Relaxed structures from a DFT study of InGaZnO4 (R3m) with F on 1.56% of the O sites (7.7×10²⁰ cm⁻³); crystal with Ga and Zn in separate layers, periodic array of neutral dopants, site beside 1 Ga and 3 Zn, at the undoped r2SCAN lattice

They can include metastable forms, forms that only their symmetry keeps from distorting, and reference structures, such as a clean host or a free molecule. Many lattices were held, and may come from another functional.

A doped cell (1 F, 16 Ga, 16 In, 63 O and 16 Zn atoms), relaxed in r2SCAN on the undoped crystal's lattice:
112
Lattice="-6.6213 3.8228 8.5883 6.6213 3.8228 8.5883 0 7.6456 -8.5883" pbc="T T T"
O -0.069 7.606 -6.2
O -0.044 3.855 -4.117
O 1.605 6.712 -4.117
O -3.304 9.503 -4.117
O -0.006 9.503 -4.117
O 3.325 9.565 -4.111
O -1.655 6.69 -3.988
In 0.011 7.652 -2.933
O 1.683 8.617 -1.972
O 0.021 5.722 -1.937
O -1.655 8.626 -1.937
Zn -3.32 5.729 0.033
Zn 0.009 5.729 0.033
Zn -1.655 8.612 0.033
Zn 1.654 8.6 -0.01
F 4.966 10.513 0.314
O 0.007 1.932 0.554
O -1.655 4.769 0.555
O 1.671 4.769 0.563
O 3.297 7.629 0.554
O -3.319 7.65 0.555
O 0.008 7.65 0.555
O -4.945 10.509 0.554
O -1.655 10.531 0.563
O 1.634 10.509 0.554
O 4.966 8.681 2.389
O 3.38 11.428 2.389
Ga -0.008 1.902 2.526
O -1.655 2.862 2.515
O 1.649 2.857 2.527
Ga -1.655 4.777 2.528
Ga 1.661 4.775 2.527
O -3.313 5.733 2.49
O 0.002 5.733 2.49
O 3.316 5.745 2.527
Ga -3.312 7.646 2.528
Ga 0.001 7.646 2.528
Ga 3.314 7.657 2.526
O -4.971 8.604 2.515
O -1.655 8.604 2.49
O 1.66 8.604 2.515
Ga -4.978 10.51 2.526
Ga -1.655 10.519 2.527
Ga 1.667 10.51 2.526
O -3.323 11.468 2.527
O 0.012 11.468 2.527
Ga 4.966 10.513 2.744
O -4.961 4.782 4.473
O -1.655 4.778 4.476
O 1.65 4.782 4.473
O 4.966 4.762 4.477
O -3.311 7.646 4.476
O 0 7.646 4.476
O 3.354 7.678 4.471
O -1.655 10.507 4.473
O 1.705 10.534 4.471
O -0.014 13.388 4.477
In -1.655 2.859 5.53
In 1.654 2.863 5.518
In 3.313 5.738 5.518
In -4.973 8.606 5.53
In 1.663 8.606 5.53
In -3.315 11.469 5.518
In 0.004 11.469 5.518
In -3.31 5.735 5.555
In -0.001 5.735 5.555
In -1.655 8.6 5.555
In 4.966 8.588 5.655
In 3.299 11.475 5.655
O -3.313 3.81 6.591
O 0.003 3.81 6.591
O 3.3 3.829 6.604
O -4.978 6.694 6.591
O -1.655 6.69 6.616
O 1.668 6.694 6.591
O 4.966 6.658 6.617
O -3.32 9.566 6.591
O 0.01 9.566 6.591
O -1.655 12.412 6.604
O 1.628 12.44 6.617
O 3.29 9.545 6.651
Zn -6.472 3.909 8.534
Zn 3.161 3.909 8.534
Zn -1.655 12.251 8.534
Zn -3.291 3.827 8.557
Zn -0.02 3.827 8.557
Zn -4.952 6.705 8.557
Zn -1.655 6.69 8.59
Zn 1.642 6.705 8.557
Zn 4.966 6.692 8.578
Zn -3.317 9.538 8.557
Zn 0.006 9.538 8.557
Zn 1.657 12.423 8.578
O -3.32 5.729 9.134
O 0.01 5.729 9.134
O 3.303 5.755 9.142
O -1.655 8.613 9.134
O 0.014 11.452 9.142
O 1.639 8.592 9.151
Ga -3.312 5.734 11.11
Ga 0.001 5.734 11.11
Ga 3.318 5.725 11.114
O -1.655 6.69 11.065
O 1.662 6.68 11.115
Ga -1.655 8.603 11.11
Ga 1.65 8.598 11.115
O -0.005 9.568 11.115
Ga -0.004 11.48 11.114
In 1.657 6.686 14.106
In -0.002 9.561 14.106
In -1.655 6.69 14.164
O 0.011 7.652 15.192

A doped cell (1 F, 16 Ga, 16 In, 63 O and 16 Zn atoms), relaxed in r2SCAN on the undoped crystal's lattice:
112
Lattice="-6.6213 3.8228 8.5883 6.6213 3.8228 8.5883 0 7.6456 -8.5883" pbc="T T T"
O -0.055 7.614 -6.036
O -0.028 3.843 -4.091
F -1.655 6.69 -4.083
O 1.624 6.704 -4.091
O -3.307 9.522 -4.091
O -0.003 9.522 -4.091
O 3.307 9.555 -4.123
In 0.066 7.684 -2.93
O -0.03 5.752 -1.984
O -1.655 8.566 -1.984
O 1.708 8.632 -1.949
Zn -3.31 5.734 0.012
Zn 0 5.734 0.012
Zn -1.655 8.601 0.012
Zn 1.679 8.615 0.02
O 4.966 10.513 0.408
O -1.655 4.761 0.542
O 1.658 4.777 0.547
O -3.326 7.655 0.542
O 0.015 7.655 0.542
O -1.655 10.516 0.547
O 0.005 1.887 0.571
O 3.334 7.654 0.571
O -4.984 10.529 0.571
O 1.674 10.529 0.571
Ga 4.966 10.513 2.296
Ga -0.006 1.895 2.539
O -1.655 2.859 2.52
O 1.642 2.863 2.517
Ga -1.655 4.775 2.526
Ga 1.652 4.781 2.518
O -3.305 5.738 2.485
O -0.006 5.738 2.485
O 3.308 5.748 2.517
Ga -3.313 7.647 2.526
Ga 0.003 7.647 2.526
Ga 3.322 7.659 2.539
O -4.973 8.606 2.52
O -1.655 8.595 2.485
O 1.663 8.606 2.52
Ga -4.983 10.516 2.539
Ga -1.655 10.509 2.518
Ga 1.672 10.516 2.539
O -3.321 11.459 2.517
O 0.01 11.459 2.517
O 4.966 8.665 2.553
O 3.365 11.437 2.553
O -4.95 4.787 4.468
O -1.655 4.777 4.479
O 1.64 4.787 4.468
O 4.966 4.783 4.465
O -3.312 7.647 4.479
O 0.002 7.647 4.479
O 3.339 7.666 4.497
O -1.655 10.495 4.468
O 1.687 10.527 4.497
O 0.004 13.378 4.465
In 1.658 2.876 5.526
In 3.304 5.727 5.526
In -3.301 11.466 5.526
In -0.01 11.466 5.526
In -1.655 2.868 5.55
In -3.308 5.736 5.561
In -0.003 5.736 5.561
In -4.965 8.601 5.55
In -1.655 8.598 5.561
In 1.654 8.601 5.55
In 4.966 8.525 5.658
In 3.244 11.507 5.658
O -3.314 3.81 6.607
O 0.003 3.81 6.607
O 3.307 3.825 6.569
O 4.966 6.629 6.64
O -4.978 6.693 6.607
O -1.655 6.69 6.617
O 1.668 6.693 6.607
O -3.32 9.566 6.607
O 0.009 9.566 6.607
O 3.341 9.575 6.604
O -1.655 12.42 6.569
O 1.603 12.454 6.64
Zn -6.59 3.841 8.511
Zn 3.279 3.841 8.511
Zn -1.655 12.387 8.511
Zn -3.316 3.82 8.577
Zn 0.005 3.82 8.577
Zn -4.971 6.687 8.577
Zn -1.655 6.69 8.587
Zn 1.66 6.687 8.577
Zn 4.966 6.662 8.608
Zn -3.31 9.563 8.577
Zn 0 9.563 8.577
Zn 1.631 12.438 8.608
O -3.317 5.731 9.139
O 0.006 5.731 9.139
O -1.655 8.609 9.139
O 1.652 8.6 9.135
O 3.306 5.71 9.159
O -0.023 11.476 9.159
Ga -3.315 5.732 11.105
Ga 0.004 5.732 11.105
Ga 3.316 5.718 11.127
O -1.655 6.69 11.086
O 1.669 6.686 11.106
Ga -1.655 8.606 11.105
Ga 1.659 8.603 11.107
O 0.003 9.571 11.106
Ga -0.011 11.481 11.127
In -1.655 6.69 14.112
In 1.652 6.699 14.114
In 0.006 9.55 14.114
O 0.004 7.648 15.157
